Relaxed structures: Mo3Ge

In Mo3Ge, every Mo atom was replaced by Mn or Re. Each began in the structure of Mo3Ge, and the atoms and the lattice relaxed within its symmetry.

Mo3Ge (Pm-3n), relaxed in PBEsol (our DFT code):
{"group": "Pm-3n", "cell": {"a": 4.906}, "sites": [["Ge", "2a", 0, 0, 0], ["Mo", "6c", 0, 0.5, 0.25]]}

Mo3Ge (Pm-3n), relaxed in rev-vdW-DF2 (VASP):
{"group": "Pm-3n", "cell": {"a": 4.941}, "sites": [["Ge", "2a", 0, 0, 0], ["Mo", "6c", 0, 0.5, 0.25]]}

Mo3Ge (Pm-3n), relaxed in vdW-DF (SIESTA):
{"group": "Pm-3n", "cell": {"a": 5.022}, "sites": [["Ge", "2a", 0, 0, 0], ["Mo", "6c", 0, 0.5, 0.25]]}

Mn3Ge (Pm-3n), spin-polarized, relaxed in PBEsol (our DFT code):
{"group": "Pm-3n", "cell": {"a": 4.467}, "sites": [["Ge", "2a", 0, 0, 0], ["Mn", "6c", 0, 0.5, 0.25]]}

Mn3Ge (Pm-3n), spin-polarized, relaxed in rev-vdW-DF2 (VASP):
{"group": "Pm-3n", "cell": {"a": 4.505}, "sites": [["Ge", "2a", 0, 0, 0], ["Mn", "6c", 0, 0.5, 0.25]]}

Mn3Ge (Pm-3n), spin-polarized, relaxed in r2SCAN (our DFT code) (doubtful):
{"group": "Pm-3n", "cell": {"a": 4.927}, "sites": [["Ge", "2a", 0, 0, 0], ["Mn", "6c", 0, 0.5, 0.25]]}

Mn3Ge (Pm-3n), spin-polarized, relaxed in HSE06 (our DFT code) (doubtful):
{"group": "Pm-3n", "cell": {"a": 5.079}, "sites": [["Ge", "2a", 0, 0, 0], ["Mn", "6c", 0, 0.5, 0.25]]}

Re3Ge (Pm-3n), unstable to distortion according to a learned potential, relaxed in rev-vdW-DF2 (VASP):
{"group": "Pm-3n", "cell": {"a": 4.92}, "sites": [["Ge", "2a", 0, 0, 0], ["Re", "6c", 0, 0.5, 0.25]]}

Re3Ge (Pm-3n), unstable to distortion according to a learned potential, relaxed in r2SCAN (our DFT code):
{"group": "Pm-3n", "cell": {"a": 4.894}, "sites": [["Ge", "2a", 0, 0, 0], ["Re", "6c", 0, 0.5, 0.25]]}

Re3Ge (Pm-3n), unstable to distortion according to a learned potential, relaxed in HSE06 (our DFT code):
{"group": "Pm-3n", "cell": {"a": 4.879}, "sites": [["Ge", "2a", 0, 0, 0], ["Re", "6c", 0, 0.5, 0.25]]}

Re3Ge (Pm-3n), unstable to distortion according to a learned potential, relaxed in vdW-DF (SIESTA):
{"group": "Pm-3n", "cell": {"a": 4.999}, "sites": [["Ge", "2a", 0, 0, 0], ["Re", "6c", 0, 0.5, 0.25]]}

Mn3Ge (Pm-3n), held on the lattice of Mo3Ge, spin-polarized, relaxed in PBEsol (our DFT code):
{"group": "Pm-3n", "cell": {"a": 4.906}, "sites": [["Ge", "2a", 0, 0, 0], ["Mn", "6c", 0, 0.5, 0.25]]}

Mn3Ge (Pm-3n), held on the lattice of Mo3Ge, spin-polarized, relaxed in rev-vdW-DF2 (VASP):
{"group": "Pm-3n", "cell": {"a": 4.941}, "sites": [["Ge", "2a", 0, 0, 0], ["Mn", "6c", 0, 0.5, 0.25]]}

Mn3Ge (Pm-3n), held on the lattice of Mo3Ge, spin-polarized, relaxed in r2SCAN (our DFT code):
{"group": "Pm-3n", "cell": {"a": 4.933}, "sites": [["Ge", "2a", 0, 0, 0], ["Mn", "6c", 0, 0.5, 0.25]]}

Mn3Ge (Pm-3n), held on the lattice of Mo3Ge, spin-polarized, relaxed in HSE06 (our DFT code):
{"group": "Pm-3n", "cell": {"a": 4.911}, "sites": [["Ge", "2a", 0, 0, 0], ["Mn", "6c", 0, 0.5, 0.25]]}
